AuZn2Ga2 (Ccc2)

AuZn2Ga2 was derived from AuZn2Sn2 (Ccc2; itself made from PtSn4 by substitution) by replacing Sn by Ga.

PBE: plane-wave DFT (GPAW), gave the structure

Computing times, on virtual CPUs of a shared server
Method | k-points | One run
PBE (GPAW) | 6×6×6 | 3 min on 4 CPUs
One run is the wall time to compute the 10-atom cell from scratch, at fixed geometry with those k-points, plus any analysis of its bands, orbitals and charges, which differs between methods.

The density of states is a broadened average over interpolated bands, and can be 20% or more from the value at the Fermi level itself.

The crystal is orthorhombic, Ccc2 (No. 37), with a = 5.196 Å, b = 12.209 Å, c = 5.749 Å. Its sites are Zn 8d (0.085, 0.1009, 0.186); Ga 8d (0.088, 0.6020, 0.315); Au 4c (1/4, 1/4, 0.498).

Method | Formation energy (eV/atom) | Volume per atom (Å³) | Density of states at E_F (states/eV per atom)
PBE | −0.059 | 18.24 | 0.31

It has no band gap in PBE. Local-orbital PBEsol in the program SIESTA has no result, as it relaxes the parent to another structure. The machine-learned potential PET-MAD-S 1.6 has no result, as it relaxes the parent to another structure.